Relaxed structures: TaNO

One point defect at a time was put into TaNO: N vacancy; O vacancy; O interstitial. The perfect cell has 24 atoms. Its lattice was held, and the atoms relaxed.

A neutral N vacancy in TaNO (P21/c), 24-atom cell, relaxed in PBE (Quantum ESPRESSO):
23
Lattice="4.1304 0 5.1395 -5.0056 5.0638 0.0077 -5.0056 -5.0638 0.0077" pbc="T T T"
N -7.259 1.22 0.118
N -2.219 1.386 0.077
O -5.483 -0.877 0.784
O -0.449 -0.889 0.771
Ta -8.782 0.257 1.136
Ta -3.704 0.257 1.108
Ta -1.747 -2.324 1.501
Ta -1.694 2.762 1.456
O -4.993 -3.399 1.816
O -5.018 1.631 1.801
N -3.184 3.821 2.375
N -3.249 -1.214 2.55
N -2.691 -3.829 2.684
N -2.646 1.245 2.672
O -0.859 -1.655 3.331
O -0.87 3.43 3.399
Ta -4.137 -2.738 3.684
Ta -4.154 2.282 3.667
Ta 2.835 -0.245 4.029
Ta -2.145 -0.227 4.057
O -5.432 0.859 4.378
O -0.4 0.869 4.372
N 1.351 -1.322 5.048

A neutral O vacancy in TaNO (P21/c), 24-atom cell, relaxed in PBE (Quantum ESPRESSO):
23
Lattice="4.1304 0 5.1395 -5.0056 5.0638 0.0077 -5.0056 -5.0638 0.0077" pbc="T T T"
N -7.22 1.3 0.099
N -2.187 1.312 0.121
O -5.41 -0.937 0.789
O -0.469 -0.834 0.822
Ta -8.702 0.187 1.08
Ta -3.697 0.24 1.11
Ta -1.737 -2.302 1.467
Ta -1.713 2.786 1.504
O -5.002 1.632 1.796
N -3.23 -1.233 2.476
N -3.221 3.816 2.478
N -2.787 -3.835 2.633
N -2.63 1.228 2.675
O -0.891 -1.673 3.35
O -0.875 3.42 3.368
Ta -4.182 -2.736 3.699
Ta -4.147 2.295 3.68
Ta -2.144 -0.246 4.04
Ta 2.812 -0.208 4.04
O -0.41 0.874 4.336
O -5.453 0.91 4.4
N 1.357 -1.298 5.039
N -3.635 -1.284 5.063

A neutral O interstitial in TaNO (P21/c), 24-atom cell, relaxed in PBE (Quantum ESPRESSO):
25
Lattice="4.1304 0 5.1395 -5.0056 5.0638 0.0077 -5.0056 -5.0638 0.0077" pbc="T T T"
N -7.151 1.248 0.041
N -2.236 1.253 0.083
O -3.792 -2.233 0.365
O -0.482 -0.881 0.741
O -5.59 -0.769 0.9
Ta -8.726 0.22 1.075
Ta -3.777 0.285 1.16
Ta -1.788 -2.306 1.473
Ta -1.725 2.74 1.467
O -0.076 1.54 1.83
O -5.023 1.708 1.783
N -3.262 -1.203 2.522
N -3.22 3.847 2.474
N -2.686 -3.829 2.644
N -2.691 1.237 2.647
O -0.902 -1.647 3.32
O -0.931 3.334 3.376
Ta -4.183 2.308 3.599
Ta -4.185 -2.793 3.683
Ta 2.893 -0.209 3.993
Ta -2.187 -0.225 4.06
O -5.416 0.762 4.237
O -0.418 0.836 4.379
N -3.68 -1.349 5.061
N 1.294 -1.251 5.112
